LaRhAsO (P4/nmm)

This crystal was modelled from LaRuAsO (P4/nmm) by replacing Ru by Rh.

We optimised the atoms and lattice with plane-wave r2SCAN in our DFT code, keeping the symmetry. For comparison we relaxed it with PBEsol (our DFT code).

Computing times, on virtual CPUs of a shared AMD EPYC server
Method | k-points | One run
r2SCAN (our DFT code) | 9×9×4 | 43 s on 1 CPU
PBEsol (our DFT code) | 9×9×4 | 27 s on 1 CPU
mBEEF (VASP) | 9×9×4 | not given
r2SCAN+rVV10 (our DFT code) | 9×9×4 | 24 s on 1 CPU
HSE06 (our DFT code) | 7×7×3 | 92 s on 4 CPUs
HISS+SOC (our DFT code) | 7×7×3 | 3.5 min on 12 CPUs
PBEsol+DMFT (w2dynamics) | 8×8×4 | not given
One run is the wall time to compute the 8-atom cell from scratch, at fixed geometry with those k-points, plus any analysis of its bands, orbitals and charges, which differs between methods. DMFT's k-points and times are for primitive cells, which can have fewer atoms, and one run covers its bands and all the iterations of its loop.

The resistivity is only the part that phonons cause in a perfect, ordered crystal, by the Boltzmann equation with harmonic phonons and no thermal expansion. In tests, half of 74 compounds measured 1.1 to 2 times r2SCAN's value, or 1.2 to 2.1 times PBEsol's, in part from their defects. A quarter measured more, carbides often several times as much, and a few about a third less than was computed. Oxides are less sure: in IrO₂, both functionals give only about a quarter of a clean crystal's value. With a mean free path under about 3 nm a real metal's resistivity begins to saturate. That is left out, and may be why PBEsol puts titanium's and vanadium's about 25% high. Vanadium's is 60% high in r2SCAN, which makes its coupling too strong. The mean over directions is the inverse of the mean conductivity, and is near a polycrystal's value.

Formation energy (eV/atom): r2SCAN gives −2.172, PBEsol gives −2.012
Volume per atom (Å³): r2SCAN gives 18.24, PBEsol gives 17.62
Resistivity from phonons at 300 K (mean over directions), in μΩ cm: r2SCAN gives 83.2, PBEsol gives 58.9
Bulk modulus (GPa): PBEsol gives 102

It has no band gap in r2SCAN, and the states at the Fermi level are mainly Rh d and As p. It has none in HSE06 or HISS+SOC either. Dynamical mean-field theory (PBEsol+DMFT in w2dynamics; U = 4.5 eV and J = 0.67 eV on Rh d; a static U of 2 eV on As p and 8 eV on O p; no 4f states) describes the paramagnet at 600 K. Such results depend on U and J, and some true Mott insulators stay metals. The paramagnet is a Fermi liquid. It has a mass enhancement of 1.1 and no large unscreened d moment.

The measured lattice constant a is 4.123 Å (quoted by Bannikov et al., 2019), while r2SCAN gives 4.116 Å. The measured lattice constant c is 8.469 Å (quoted by Bannikov et al., 2019), while r2SCAN gives 8.614 Å.

At 0 K, r2SCAN finds no imaginary vibration in a supercell of 144 atoms.

The crystal is tetragonal, P4/nmm (No. 129, origin choice 1), with a = 4.116 Å, c = 8.614 Å. Its sites are O 2b (0, 0, 1/2); As 2c (0, 1/2, 0.153); Rh 2a (0, 0, 0); La 2c (1/2, 0, 0.360).